Tetragonal Rb3MnCu2F9 from first principles

The starting structure is that of K3MgCu2F9 (P4/mmm), with Mg replaced by Mn, and K replaced by Rb.

Method
VASP relaxed the atoms and the lattice in PBE+U, with PBE PAW potentials (F, Mn_pv, Cu, Rb_sv), a 520 eV cutoff, Gaussian smearing of 0.05 eV, U = 3.9 eV on Mn d and 6×6×2 k-points along the computed cell's own vectors. r2SCAN was run once at that geometry, with no U, from the same starting spins. The spins are collinear and spin–orbit coupling is left out, so no moment has an orbital part. An atom's moment is the part within a sphere round it, so the atoms' moments needn't add up to the cell's. In a test, such moments on V to Ni lay typically 0.2 to 0.4 μB from measured ordered moments. In a test, a search of spin orders like the one below ended with antiparallel spins for three in four known antiferromagnets, and with parallel ones for seven in eight ferromagnets.

Computing times, on virtual CPUs of a shared Intel Xeon server
Method | k-points | Work | Runs | Total CPU time
PBE+U (VASP) | 6×6×2 | 1 cell of 15 atoms, relaxed | 9 | 3 h
r2SCAN (VASP) | 6×6×2 | 1 cell of 15 atoms, fixed geometry | 1 | 53 min
A total includes any relaxation, mostly from another method's geometry, and further runs for band edges, spin states, other properties or references, whose cells and meshes can differ.

In a metal, r2SCAN tends to overstate moments. The PBE+U formation energy is against the pure elements, each relaxed by the same method but with no U on Mn. It includes the fitted corrections of Wang et al. (2021) that the Materials Project uses: −0.462 eV for each F and −1.668 eV for each Mn. In a test on known compounds, such values lay typically 0.05 eV per atom from measured enthalpies, and over 0.18 in one case of ten. It doesn't show whether the crystal is stable against other compounds.

Results
Net spin moment of the 15-atom cell: PBE+U gives 3.00 μB, r2SCAN gives 3.00 μB
Formation energy: PBE+U gives −2.576 eV/atom
Volume: PBE+U gives 14.83 Å³ per atom

In PBE+U the state given has antiparallel spins that don't cancel, and no gap or one of under 0.1 eV. Its spins started with sizes of 5 μB on Mn and 1 μB on Cu. The crystal was first relaxed from a start with parallel spins, and two other patterns of signs were then tried at that geometry. The lower lay 30 meV per atom of Cu or Mn below the first state, so it was relaxed in its turn and is the one given. The first had parallel spins, with a net moment of 6.55 μB for this cell. An order that wasn't tried may lie lower. The relaxation kept the symmetry of the atoms and their starting spins. Any distortions of under 0.02 Å were then averaged out.

Structure
The crystal is tetragonal (P4/mmm). Its 15-atom cell in extended XYZ format, in Å:
15
Lattice="4.2178 0 0 0 4.2178 0 0 0 12.5018" pbc="T T T"
F 2.109 0 0
F 2.109 0 4.177
F 2.109 0 8.324
F 2.109 2.109 10.389
F 2.109 2.109 2.113
F 2.109 2.109 6.251
F 0 2.109 0
F 0 2.109 4.177
F 0 2.109 8.324
Mn 2.109 2.109 0
Cu 2.109 2.109 4.203
Cu 2.109 2.109 8.299
Rb 0 0 10.301
Rb 0 0 2.201
Rb 0 0 6.251

Spin moments in μB, in the same order of atoms:
PBE+U: 0.03 −0.08 −0.08 −0.03 −0.03 −0.08 0.03 −0.08 −0.08 4.57 −0.68 −0.68 0.00 0.00 0.00
r2SCAN: 0.04 −0.07 −0.07 −0.01 −0.01 −0.08 0.04 −0.07 −0.07 4.46 −0.68 −0.68 0.00 0.00 0.00